Relaxed structures: KSnAs

Films of KSnAs with (10-10) faces were cut to different thicknesses. Each has the bulk's composition, and bare surfaces. The in-plane lattice was held at the bulk's, and all atoms relaxed.

The (10-10) surface of KSnAs (P63mc), 3.6 Å film, relaxed in rev-vdW-DF2 (CP2K):
6
Lattice="4.2108 0 0 0 12.6678 0 0 0 15.3714" pbc="T T F"
As 0 10.206 5.597
Sn 2.105 9.052 6.737
K 0 0.439 6.947
K 0 6.773 8.424
Sn 2.105 2.718 8.635
As 0 3.872 9.774

The (10-10) surface of KSnAs (P63mc), 7.1 Å film, relaxed in rev-vdW-DF2 (CP2K):
12
Lattice="4.2108 0 0 0 12.6678 0 0 0 18.9284" pbc="T T F"
K 0 6.743 6.125
As 0 9.971 6.536
Sn 2.105 9.009 8.009
Sn 2.105 2.866 8.127
K 0 12.558 8.416
As 0 4.582 8.504
As 2.105 10.916 10.424
K 2.105 6.224 10.512
Sn 0 9.2 10.801
Sn 0 2.675 10.919
As 2.105 3.637 12.392
K 2.105 0.409 12.804

The (10-10) surface of KSnAs (P63mc), 10.7 Å film, relaxed in rev-vdW-DF2 (CP2K):
18
Lattice="4.2108 0 0 0 12.6678 0 0 0 22.4855" pbc="T T F"
K 0 6.613 6.132
As 0 9.932 6.244
Sn 2.105 9.028 7.669
Sn 2.105 2.91 8.063
K 0 12.461 8.313
As 0 4.556 8.687
As 2.105 10.448 10.077
K 2.105 6.573 10.264
Sn 0 2.905 11.009
Sn 0 9.239 11.476
K 2.105 0.239 12.222
As 2.105 4.114 12.408
As 0 10.889 13.799
K 0 6.127 14.173
Sn 2.105 9.244 14.423
Sn 2.105 2.694 14.817
As 0 3.598 16.242
K 0 0.279 16.353

The (10-10) surface of KSnAs (P63mc), 14.2 Å film, relaxed in rev-vdW-DF2 (CP2K):
24
Lattice="4.2108 0 0 0 12.6678 0 0 0 26.0426" pbc="T T F"
As 0 9.167 5.71
K 0 5.865 6.417
K 0 12.171 7.174
Sn 2.105 8.742 7.338
Sn 2.105 2.874 8.041
As 2.105 10.725 9.295
As 0 3.963 9.379
K 2.105 6.585 10.304
Sn 0 9.593 10.721
K 2.105 0.672 11.31
Sn 0 3.445 12.188
As 0 11.321 12.924
As 2.105 4.987 13.119
Sn 2.105 9.779 13.855
K 0 7.006 14.732
Sn 2.105 3.259 15.321
K 0 0.251 15.738
As 0 4.391 16.748
As 2.105 10.297 16.664
Sn 0 9.208 18.002
Sn 0 2.408 18.704
K 2.105 5.837 18.869
K 2.105 12.199 19.626
As 2.105 2.833 20.332
